Computed properties of CaSrSn2O6 (Amm2)

CaSrSn2O6 was derived from BaSrZr2O6 (Amm2; itself made from BaTiO3 by substitution) by replacing Ba by Ca, then replacing Zr by Sn.

VASP relaxed the cell in PBEsol, with PBE PAW potentials (O, Ca_sv, Sr_sv, Sn_d), a 520 eV cutoff, Gaussian smearing of 0.02 eV. That geometry also served for SCAN (GPAW). A copy was also relaxed with the machine-learned potential MACE-MPA-0.

Computing times, on virtual CPUs of a shared server
Method | k-points | One run
PBEsol (VASP) | 3×7×7 | not given
SCAN (GPAW) | 3×7×7 | 9.6 min on 2 CPUs
MACE-MPA-0 | n/a | under 1 s on 1 CPU
One run is the wall time to compute the 10-atom cell from scratch, at fixed geometry with those k-points, plus any analysis of its bands, orbitals and charges, which differs between methods.

A machine-learned potential finds that this structure, once disturbed, distorts and gains at least 96 meV per atom.

Orthorhombic, Amm2 (No. 38), with a = 8.087 Å, b = 5.712 Å, c = 5.779 Å
O 8f (0.253, 0.237, 0.231), 2a (0, 0, 0.491), 2b (1/2, 0, 0.471)
Sr 2a (0, 0, 0.014)
Sn 4c (0.251, 0, 0.499)
Ca 2b (1/2, 0, 0.062)

Ca has 5 O at 2.36 to 2.60 Å; Sn has 6 O at 2.01 to 2.06 Å.

Property | PBEsol | MACE-MPA-0 | SCAN
Band gap (eV) | 1.38 | n/a | 2.18
Formation energy (eV/atom) | −2.257 | −2.297 | n/a
Volume per atom (Å³) | 13.35 | 13.81 | n/a
Harmonic-mean electron mass (m_e) | 0.211 | n/a | n/a
Highest TO phonon at Γ (cm⁻¹) | 767 | 734 | n/a

In PBEsol the gap is indirect; the valence edge is mainly O p; the conduction edge is mainly Sn s and O s.

At 0 K, PBEsol finds it unstable, with imaginary vibration at the zone centre (down to 89i cm⁻¹).